Relaxed structures: ZrNbCN

One point defect at a time was put into ZrNbCN: C vacancy; N-on-C antisite; Nb vacancy. The perfect cell has 32 atoms. Its lattice was held, and the atoms relaxed.

ZrNbCN (P4/mmm), relaxed in optB88-vdW (CP2K):
{"group": "P4/mmm", "cell": {"a": 3.238, "c": 4.507}, "sites": [["C", "1d", 0.5, 0.5, 0.5], ["N", "1a", 0, 0, 0], ["Nb", "1c", 0.5, 0.5, 0], ["Zr", "1b", 0, 0, 0.5]]}

A neutral C vacancy in ZrNbCN (P4/mmm), 32-atom cell, relaxed in PBE (VASP):
{"group": "I4/mmm", "cell": {"a": 9.155, "c": 9.013}, "sites": [["C", "2b", 0, 0, 0.5], ["C", "4c", 0, 0.5, 0], ["C", "8h", 0.2487, 0.2487, 0], ["N", "16n", 0, 0.2487, 0.2496], ["Nb", "4d", 0, 0.5, 0.25], ["Nb", "4e", 0, 0, 0.2648], ["Nb", "8f", 0.25, 0.25, 0.25], ["Zr", "8i", 0, 0.2552, 0], ["Zr", "8j", 0, 0.2503, 0.5]]}

A neutral N-on-C antisite in ZrNbCN (P4/mmm), 32-atom cell, relaxed in PBE (VASP):
{"group": "I4/mmm", "cell": {"a": 9.155, "c": 9.013}, "sites": [["C", "2b", 0, 0, 0.5], ["C", "4c", 0, 0.5, 0], ["C", "8h", 0.2493, 0.2493, 0], ["N", "2a", 0, 0, 0], ["N", "16n", 0, 0.2491, 0.2498], ["Nb", "4d", 0, 0.5, 0.25], ["Nb", "4e", 0, 0, 0.2619], ["Nb", "8f", 0.25, 0.25, 0.25], ["Zr", "8i", 0, 0.2494, 0], ["Zr", "8j", 0, 0.2512, 0.5]]}

A neutral Nb vacancy in ZrNbCN (P4/mmm), 32-atom cell, relaxed in PBE (VASP):
{"group": "I4/mmm", "cell": {"a": 9.155, "c": 9.013}, "sites": [["C", "4d", 0, 0.5, 0.25], ["C", "4e", 0, 0, 0.2653], ["C", "8f", 0.25, 0.25, 0.25], ["N", "8i", 0, 0.2557, 0], ["N", "8j", 0, 0.2508, 0.5], ["Nb", "2b", 0, 0, 0.5], ["Nb", "4c", 0, 0.5, 0], ["Nb", "8h", 0.2417, 0.2417, 0], ["Zr", "16n", 0, 0.248, 0.2492]]}

A neutral Nb vacancy in ZrNbCN (P4/mmm), 32-atom cell, relaxed in optB88-vdW (CP2K):
{"group": "I4/mmm", "cell": {"a": 9.158, "c": 9.013}, "sites": [["C", "4d", 0, 0.5, 0.25], ["C", "4e", 0, 0, 0.265], ["C", "8f", 0.25, 0.25, 0.25], ["N", "8i", 0, 0.2555, 0], ["N", "8j", 0, 0.2507, 0.5], ["Nb", "2b", 0, 0, 0.5], ["Nb", "4c", 0, 0.5, 0], ["Nb", "8h", 0.2414, 0.2414, 0], ["Zr", "16n", 0, 0.2478, 0.249]]}
